Relaxed structures: CuInPI

One point defect at a time was put into CuInPI: P vacancy; Cu vacancy. The perfect cell has 32 atoms. Its lattice was held, and the atoms relaxed.

CuInPI (I212121), relaxed in PBEsol (Quantum ESPRESSO):
{"group": "I2_12_12_1", "cell": {"a": 5.729, "b": 6.0, "c": 12.147}, "sites": [["Cu", "4c", 0, 0.25, 0.6524], ["I", "4b", 0.25, 0.0228, 0.5], ["In", "4c", 0, 0.25, 0.1695], ["P", "4a", 0.1987, 0.5, 0.75]]}

A neutral P vacancy in CuInPI (I212121), 32-atom cell, relaxed in PBEsol (Quantum ESPRESSO):
{"group": "C2", "cell": {"a": 12.0, "b": 11.459, "c": 13.548, "beta": 116.29}, "sites": [["Cu", "4c", 0.1697, 0.4976, 0.6072], ["Cu", "4c", 0.1723, 0.7482, 0.1011], ["Cu", "4c", 0.1805, 0.232, 0.0947], ["Cu", "4c", 0.2364, 0.0144, 0.617], ["I", "4c", 0.1219, 0.6316, 0.7454], ["I", "4c", 0.1245, 0.3611, 0.2416], ["I", "4c", 0.1369, 0.8675, 0.2568], ["I", "4c", 0.1432, 0.1069, 0.7454], ["In", "4c", 0.0774, 0.2367, 0.419], ["In", "4c", 0.0791, 0.9852, 0.9177], ["In", "4c", 0.0912, 0.5038, 0.919], ["In", "4c", 0.1193, 0.8191, 0.4809], ["P", "2a", 0, 0.1411, 0], ["P", "2a", 0, 0.648, 0], ["P", "2b", 0, 0.395, 0.5], ["P", "4c", 0.2338, 0.6111, 0.5082], ["P", "4c", 0.2466, 0.3428, 0.9955]]}

A neutral Cu vacancy in CuInPI (I212121), 32-atom cell, relaxed in PBEsol (Quantum ESPRESSO) (doubtful: the result may have an error that comes from the set-up or the analysis):
31
Lattice="5.9998 -5.7293 0 -5.9998 -5.7293 0 0 -5.7293 -12.1465" pbc="T T T"
P 1.492 -14.034 -12.119
P 4.498 -11.762 -12.137
P -1.492 -11.748 -12.119
P 1.502 -8.29 -12.137
In 0.002 -15.78 -11.089
In -0.002 -10.002 -11.089
Cu -3.016 -12.87 -10.916
Cu 3.016 -12.912 -10.916
I 1.628 -11.477 -9.091
I -4.334 -11.405 -9.092
I -1.666 -8.647 -9.092
I 4.372 -8.576 -9.091
Cu 3 -10.026 -7.27
In 0 -7.162 -7.164
In 0 -12.891 -6.814
P -1.603 -11.12 -6.217
P -4.397 -8.933 -6.217
P 1.482 -8.884 -6.076
P -1.482 -5.439 -6.076
In -2.989 -7.202 -5.115
In 2.989 -7.121 -5.115
Cu -0.051 -10.097 -4.978
Cu 0.051 -4.226 -4.978
I 1.363 -11.452 -3.045
I -1.336 -8.614 -3.029
I 1.336 -5.709 -3.029
I -1.363 -2.871 -3.045
Cu 0 -7.162 -1.178
Cu 0 -1.432 -1.202
In -3 -4.297 -0.973
In 3 -4.297 -0.985
